Relaxed structures: ScNiC2

In ScNiC2, every Ni atom was replaced by Co or Au. Each began in the structure of ScNiC2, and the atoms and the lattice relaxed within its symmetry.

ScNiC2 (Amm2), relaxed in WC (GPAW):
{"group": "Amm2", "cell": {"a": 3.229, "b": 4.433, "c": 5.804}, "sites": [["C", "4e", 0.5, 0.1542, 0.298], ["Ni", "2b", 0.5, 0, 0.6109], ["Sc", "2a", 0, 0, 0.9997]]}

ScNiC2 (Amm2), relaxed in TM (VASP):
{"group": "Amm2", "cell": {"a": 3.228, "b": 4.438, "c": 5.842}, "sites": [["C", "4e", 0.5, 0.1547, 0.2988], ["Ni", "2b", 0.5, 0, 0.6096], ["Sc", "2a", 0, 0, 0.9994]]}

ScNiC2 (Amm2), relaxed in HSE06 (our DFT code):
{"group": "Amm2", "cell": {"a": 3.263, "b": 4.408, "c": 5.837}, "sites": [["C", "4e", 0.5, 0.1542, 0.2989], ["Ni", "2b", 0.5, 0, 0.6072], ["Sc", "2a", 0, 0, 0.0017]]}

ScCoC2 (Amm2), relaxed in WC (GPAW):
{"group": "Amm2", "cell": {"a": 3.199, "b": 4.434, "c": 5.788}, "sites": [["C", "4e", 0.5, 0.1545, 0.299], ["Co", "2b", 0.5, 0, 0.6138], ["Sc", "2a", 0, 0, 0.9947]]}

ScCoC2 (Amm2), relaxed in TM (VASP):
{"group": "Amm2", "cell": {"a": 3.188, "b": 4.432, "c": 5.833}, "sites": [["C", "4e", 0.5, 0.155, 0.2997], ["Co", "2b", 0.5, 0, 0.6122], ["Sc", "2a", 0, 0, 0.995]]}

ScAuC2 (Amm2), unstable to distortion according to a learned potential, relaxed in PBEsol (our DFT code):
{"group": "Amm2", "cell": {"a": 3.222, "b": 4.29, "c": 7.616}, "sites": [["Au", "2b", 0.5, 0, 0.6157], ["C", "4e", 0.5, 0.1564, 0.3228], ["Sc", "2a", 0, 0, 0.9452]]}

ScAuC2 (Amm2), unstable to distortion according to a learned potential, relaxed in WC (GPAW):
{"group": "Amm2", "cell": {"a": 3.196, "b": 4.258, "c": 7.909}, "sites": [["Au", "2b", 0.5, 0, 0.6174], ["C", "4e", 0.5, 0.1561, 0.3253], ["Sc", "2a", 0, 0, 0.9385]]}

ScAuC2 (Amm2), unstable to distortion according to a learned potential, relaxed in TM (VASP):
{"group": "Amm2", "cell": {"a": 3.207, "b": 4.313, "c": 7.723}, "sites": [["Au", "2b", 0.5, 0, 0.6159], ["C", "4e", 0.5, 0.1549, 0.3228], ["Sc", "2a", 0, 0, 0.9451]]}

ScAuC2 (Amm2), unstable to distortion according to a learned potential, relaxed in HSE06 (our DFT code):
{"group": "Amm2", "cell": {"a": 3.219, "b": 4.237, "c": 8.103}, "sites": [["Au", "2b", 0.5, 0, 0.6192], ["C", "4e", 0.5, 0.1547, 0.3273], ["Sc", "2a", 0, 0, 0.9329]]}

ScAuC2 (Amm2), held on the lattice of ScNiC2, relaxed in r2SCAN (our DFT code):
{"group": "Amm2", "cell": {"a": 3.282, "b": 4.429, "c": 5.82}, "sites": [["Au", "2b", 0.5, 0, 0.6102], ["C", "4e", 0.5, 0.1509, 0.294], ["Sc", "2a", 0, 0, 0.0084]]}

ScAuC2 (Amm2), held on the lattice of ScNiC2, relaxed in PBEsol (our DFT code):
{"group": "Amm2", "cell": {"a": 3.227, "b": 4.43, "c": 5.786}, "sites": [["Au", "2b", 0.5, 0, 0.6106], ["C", "4e", 0.5, 0.1514, 0.294], ["Sc", "2a", 0, 0, 0.0079]]}

ScAuC2 (Amm2), held on the lattice of ScNiC2, relaxed in WC (GPAW):
{"group": "Amm2", "cell": {"a": 3.229, "b": 4.433, "c": 5.805}, "sites": [["Au", "2b", 0.5, 0, 0.6117], ["C", "4e", 0.5, 0.1499, 0.2934], ["Sc", "2a", 0, 0, 0.0081]]}

ScAuC2 (Amm2), held on the lattice of ScNiC2, relaxed in TM (VASP):
{"group": "Amm2", "cell": {"a": 3.228, "b": 4.437, "c": 5.843}, "sites": [["Au", "2b", 0.5, 0, 0.6099], ["C", "4e", 0.5, 0.1519, 0.2952], ["Sc", "2a", 0, 0, 0.0063]]}

ScAuC2 (Amm2), held on the lattice of ScNiC2, relaxed in HSE06 (our DFT code):
{"group": "Amm2", "cell": {"a": 3.263, "b": 4.408, "c": 5.837}, "sites": [["Au", "2b", 0.5, 0, 0.6091], ["C", "4e", 0.5, 0.1516, 0.2949], ["Sc", "2a", 0, 0, 0.0078]]}
